Computed properties of IrAuZn2Ge2 (R3m)

This crystal was modelled from PtAuZn2Ge2 (R3m; itself made from PtIn2 by substitution) by replacing Pt by Ir.

PBEsol: plane-wave DFT (VASP), gave the structure
PET-OMat-S: machine-learned potential, relaxed for itself

Computing times, on virtual CPUs of a shared server
Method | k-points | One run
PBEsol (VASP) | 10×10×10 | 3.7 min on 1 CPU
r2SCAN (VASP) | 10×10×10 | 4.2 min on 4 CPUs
PET-OMat-S | n/a | under 1 s on 1 CPU
One run is the wall time to compute the 6-atom cell from scratch, at fixed geometry with those k-points, plus any analysis of its bands, orbitals and charges, which differs between methods.

The density of states is a broadened average over interpolated bands, and can be 20% or more from the value at the Fermi level itself.

The crystal is trigonal (R3m). Its primitive cell in POSCAR format:
IrAuZn2Ge2
1.0
2.097 -3.6321 0
-2.097 -3.6321 0
0 2.4214 -6.9355
Zn Ge Ir Au
2 2 1 1
Direct
0.3733 0.3733 0.12
0.8772 0.8772 0.6316
0.1181 0.1181 0.3542
0.6322 0.6322 0.8967
0.9984 0.9984 0.9951
0.5008 0.5008 0.5024

Property | Method and value
Formation energy (eV/atom) | PBEsol gives −0.126, PET-OMat-S gives −0.156
Volume per atom (Å³) | PBEsol gives 17.61, PET-OMat-S gives 18.50
Bulk modulus (GPa) | PET-OMat-S gives 95
Density of states at E_F (states/eV per atom) | PBEsol gives 0.40

It has no band gap in PBEsol.

At 0 K, PET-OMat-S finds no imaginary vibration in a supercell of 24 atoms.